Relaxed structures: YBa2NbO6

In YBa2NbO6, every Y atom was replaced by Al or Bi. Each began in the structure of YBa2NbO6, and the atoms and the lattice relaxed within its symmetry.

YBa2NbO6 (P4/mmm), unstable to distortion according to a learned potential, relaxed in PBEsol:
{"group": "P4/mmm", "cell": {"a": 4.222, "c": 8.412}, "sites": [["Ba", "2g", 0, 0, 0.2351], ["Nb", "1d", 0.5, 0.5, 0.5], ["O", "2e", 0, 0.5, 0.5], ["O", "2f", 0, 0.5, 0], ["O", "2h", 0.5, 0.5, 0.2729], ["Y", "1c", 0.5, 0.5, 0]]}

AlBa2NbO6 (P4/mmm), relaxed in PBEsol:
{"group": "P4/mmm", "cell": {"a": 3.994, "c": 7.95}, "sites": [["Al", "1c", 0.5, 0.5, 0], ["Ba", "2g", 0, 0, 0.2262], ["Nb", "1d", 0.5, 0.5, 0.5], ["O", "2e", 0, 0.5, 0.5], ["O", "2f", 0, 0.5, 0], ["O", "2h", 0.5, 0.5, 0.2529]]}

BiBa2NbO6 (P4/mmm), held on the lattice of YBa2NbO6, relaxed in PBEsol:
{"group": "P4/mmm", "cell": {"a": 4.222, "c": 8.412}, "sites": [["Ba", "2g", 0, 0, 0.2529], ["Bi", "1c", 0.5, 0.5, 0], ["Nb", "1d", 0.5, 0.5, 0.5], ["O", "2e", 0, 0.5, 0.5], ["O", "2f", 0, 0.5, 0], ["O", "2h", 0.5, 0.5, 0.2735]]}
